CuGaI3Br (Cm)

This crystal was modelled from CuGaBr4 (C2/m; itself made from CdCl2 by substitution) by replacing 75% of the Br by I in an ordered pattern.

The geometry is from PBE+D3(BJ) (VASP, 500 eV cutoff) under symmetry constraints.

Computing times, on virtual CPUs of a shared server
Method | k-points | One run
PBE+D3(BJ) (VASP) | 10×10×5 | 5.2 min on 6 CPUs
One run is the wall time to compute the 6-atom cell from scratch, at fixed geometry with those k-points, plus any analysis of its bands, orbitals and charges, which differs between methods.

A machine-learned potential finds that this structure, once disturbed, distorts and gains at least 14 meV per atom. The formation energy's elemental references include the Br2 molecule and the I2 molecule.

data_CuGaI3Br
_symmetry_space_group_name_H-M 'Cm'
_symmetry_Int_Tables_number 8
_cell_length_a 13.169
_cell_length_b 3.919
_cell_length_c 6.959
_cell_angle_alpha 90
_cell_angle_beta 100.33
_cell_angle_gamma 90
loop_
_atom_site_label
_atom_site_fract_x
_atom_site_fract_y
_atom_site_fract_z
Cu1 0.9836 0 0.9705
Ga1 0.5098 0 0.5031
Br1 0.124 0 0.3993
I1 0.3873 0 0.1368
I2 0.6226 0 0.8751
I3 0.8728 0 0.6152

Ga has 2 Br at 2.65 and 4 I at 2.74 to 2.86 Å; Cu has 5 I at 2.64 to 2.84 Å.

Property | PBE+D3(BJ)
Formation energy (eV/atom) | −0.579
Volume per atom (Å³) | 29.44

It has no band gap in PBE+D3(BJ). Local-orbital vdW-DF-cx in the program SIESTA disagrees on the formation energy, giving −0.726 eV/atom.